Computed properties of Ga3AlB2N6 (Cm)

The starting structure is that of BN (P-6m2), with 1/2 of the B replaced by Ga and 1/6 of the B replaced by Al in one ordered arrangement.

Method
VASP relaxed the cell in rev-vdW-DF2, with PBE PAW potentials (B, N, Al, Ga_d), a 520 eV cutoff, Gaussian smearing of 0.02 eV.

Computing times, on virtual CPUs of a shared server
Method | k-points | One run
rev-vdW-DF2 (VASP) | 9×9×9 | 3.2 min on 8 CPUs
One run is the wall time to compute the 12-atom cell from scratch, at fixed geometry with those k-points, plus any analysis of its bands, orbitals and charges, which differs between methods.

A machine-learned potential finds that this structure, once disturbed, distorts and gains at least 35 meV per atom.

Structure
{"space_group": "Cm (No. 8)", "abc_angstrom": [14.054, 2.848, 8.001], "angles": [90, 119.75, 90], "sites": [["B", "2a", 0.9503, 0, 0.376], ["B", "2a", 0.3281, 0, 0.7119], ["N", "2a", 0.4386, 0, 0.8425], ["N", "2a", 0.398, 0, 0.3045], ["N", "2a", 0.143, 0, 0.2171], ["N", "2a", 0.0656, 0, 0.522], ["N", "2a", 0.7668, 0, 0.6455], ["N", "2a", 0.6705, 0, 0.9333], ["Al", "2a", 0.6375, 0, 0.6829], ["Ga", "2a", 0.0323, 0, 0.949], ["Ga", "2a", 0.2491, 0, 0.1091], ["Ga", "2a", 0.6536, 0, 0.3729]]}

Al has 4 N at 1.82 to 1.98 Å; B has 3 N at 1.38 to 1.61 Å.

Properties
Property | rev-vdW-DF2
Band gap (eV) | 2.04
Formation energy (eV/atom) | −0.568
Volume per atom (Å³) | 11.59
Harmonic-mean electron mass (m_e) | 0.350

In rev-vdW-DF2 the gap is nearly direct; the valence edge is mainly N p; the conduction edge is mainly N s and Ga s. Local-orbital LDA in the program SIESTA disagrees on the formation energy, giving −0.932 eV/atom.